Relaxed structures: Y5PtZn4

Films of Y5PtZn4 were cut with (110) or (101) faces. Each has the bulk's composition, and bare surfaces. Indices refer to the conventional cell of the ordered crystal (P4/mmm). On the cubic axes of the simpler crystal in which Zn and Pt aren't told apart, (110) is of the type {110} and (101) is of the type {510}. The in-plane lattice was held at the bulk's, and all atoms relaxed.

Y5PtZn4 (P4/mmm), relaxed in PBEsol:
{"group": "P4/mmm", "cell": {"a": 3.523, "c": 17.343}, "sites": [["Pt", "1d", 0.5, 0.5, 0.5], ["Y", "1a", 0, 0, 0], ["Y", "2g", 0, 0, 0.2018], ["Y", "2g", 0, 0, 0.4051], ["Zn", "2h", 0.5, 0.5, 0.1011], ["Zn", "2h", 0.5, 0.5, 0.3005]]}

The (110) surface of Y5PtZn4 (P4/mmm), 10.0 Å film, relaxed in r2SCAN:
40
Lattice="17.6057 0 0 0 5.0325 0 0 0 20.4695" pbc="T T F"
Y 0 2.516 6.46
Y 3.572 2.516 6.454
Y 7.155 2.516 6.473
Y 10.451 2.516 6.473
Y 14.034 2.516 6.454
Zn 1.768 0 6.613
Zn 5.286 0 6.599
Zn 12.319 0 6.599
Zn 15.838 0 6.613
Pt 8.803 0 6.739
Zn 1.776 2.516 8.875
Zn 5.271 2.516 8.891
Pt 8.803 2.516 8.859
Zn 12.335 2.516 8.891
Zn 15.83 2.516 8.875
Y 3.539 0 9.05
Y 7.122 0 9.023
Y 10.484 0 9.023
Y 14.067 0 9.05
Y 0 0 9.055
Y 0 2.516 11.414
Y 3.539 2.516 11.42
Y 7.122 2.516 11.446
Y 10.484 2.516 11.446
Y 14.067 2.516 11.42
Zn 1.776 0 11.594
Zn 5.271 0 11.579
Pt 8.803 0 11.611
Zn 12.335 0 11.579
Zn 15.83 0 11.594
Pt 8.803 2.516 13.731
Zn 1.768 2.516 13.856
Zn 5.286 2.516 13.87
Zn 12.319 2.516 13.87
Zn 15.838 2.516 13.856
Y 0 0 14.01
Y 3.572 0 14.016
Y 7.155 0 13.996
Y 10.451 0 13.996
Y 14.034 0 14.016

The (110) surface of Y5PtZn4 (P4/mmm), 10.0 Å film, relaxed in PBEsol:
40
Lattice="17.3431 0 0 0 4.9822 0 0 0 20.4695" pbc="T T F"
Y 0 2.491 6.492
Y 3.505 2.491 6.499
Y 7.041 2.491 6.499
Y 10.302 2.491 6.499
Y 13.838 2.491 6.499
Zn 1.739 0 6.656
Zn 5.203 0 6.652
Zn 12.14 0 6.652
Zn 15.604 0 6.656
Pt 8.672 0 6.768
Zn 1.739 2.491 8.888
Zn 5.196 2.491 8.9
Pt 8.672 2.491 8.856
Zn 12.147 2.491 8.9
Zn 15.604 2.491 8.888
Y 7.007 0 9.04
Y 10.336 0 9.04
Y 0 0 9.072
Y 3.484 0 9.072
Y 13.859 0 9.072
Y 0 2.491 11.398
Y 3.484 2.491 11.397
Y 7.007 2.491 11.429
Y 10.336 2.491 11.429
Y 13.859 2.491 11.397
Zn 1.739 0 11.581
Zn 5.196 0 11.569
Pt 8.672 0 11.613
Zn 12.147 0 11.569
Zn 15.604 0 11.581
Pt 8.672 2.491 13.702
Zn 1.739 2.491 13.814
Zn 5.203 2.491 13.817
Zn 12.14 2.491 13.817
Zn 15.604 2.491 13.814
Y 0 0 13.977
Y 3.505 0 13.971
Y 7.041 0 13.97
Y 10.302 0 13.97
Y 13.838 0 13.971

The (101) surface of Y5PtZn4 (P4/mmm), 13.8 Å film, relaxed in r2SCAN:
40
Lattice="17.9617 0 0 0 3.5585 0 0 0 26.1461" pbc="T T F"
Zn 1.531 1.779 6.492
Y 9.924 0 6.726
Zn 4.282 1.779 6.92
Y 13.512 0 7.3
Y 17.202 0 7.791
Pt 8.515 1.779 8.251
Y 2.65 0 8.507
Zn 11.5 1.779 8.638
Y 6.251 0 8.801
Zn 15.118 1.779 9.09
Zn 0.469 1.779 9.883
Y 9.481 0 10.268
Zn 4.28 1.779 10.478
Y 13.013 0 10.703
Pt 7.222 1.779 11.018
Y 16.447 0 11.317
Y 2.055 0 11.881
Zn 11.088 1.779 12.242
Y 5.619 0 12.53
Zn 14.348 1.779 12.829
Zn 0.062 1.779 13.317
Y 8.791 0 13.616
Zn 3.321 1.779 13.904
Y 12.354 0 14.265
Y 15.924 0 14.829
Pt 7.187 1.779 15.128
Y 1.397 0 15.443
Zn 10.13 1.779 15.668
Y 4.929 0 15.878
Zn 13.941 1.779 16.263
Zn 17.253 1.779 17.056
Y 8.159 0 17.345
Zn 2.91 1.779 17.508
Y 11.76 0 17.64
Pt 5.895 1.779 17.895
Y 15.169 0 18.356
Y 0.898 0 18.846
Zn 10.128 1.779 19.226
Y 4.485 0 19.42
Zn 12.879 1.779 19.654

The (101) surface of Y5PtZn4 (P4/mmm), 13.8 Å film, relaxed in PBEsol:
40
Lattice="17.6973 0 0 0 3.5229 0 0 0 26.1461" pbc="T T F"
Zn 1.526 1.761 6.561
Y 9.808 0 6.772
Zn 4.272 1.761 7.013
Y 13.349 0 7.348
Y 16.969 0 7.854
Pt 8.399 1.761 8.292
Y 2.62 0 8.583
Zn 11.357 1.761 8.673
Y 6.165 0 8.88
Zn 14.909 1.761 9.158
Zn 0.469 1.761 9.927
Y 9.373 0 10.278
Zn 4.221 1.761 10.531
Y 12.839 0 10.716
Pt 7.14 1.761 11.066
Y 16.214 0 11.345
Y 2.027 0 11.904
Zn 10.938 1.761 12.239
Y 5.532 0 12.575
Zn 14.141 1.761 12.825
Zn 0.057 1.761 13.321
Y 8.665 0 13.571
Zn 3.26 1.761 13.907
Y 12.17 0 14.242
Y 15.681 0 14.801
Pt 7.058 1.761 15.08
Y 1.359 0 15.43
Zn 9.976 1.761 15.616
Y 4.824 0 15.868
Zn 13.729 1.761 16.219
Zn 16.986 1.761 16.988
Y 8.033 0 17.266
Zn 2.841 1.761 17.473
Y 11.578 0 17.563
Pt 5.799 1.761 17.854
Y 14.926 0 18.292
Y 0.848 0 18.798
Zn 9.926 1.761 19.133
Y 4.39 0 19.374
Zn 12.671 1.761 19.585
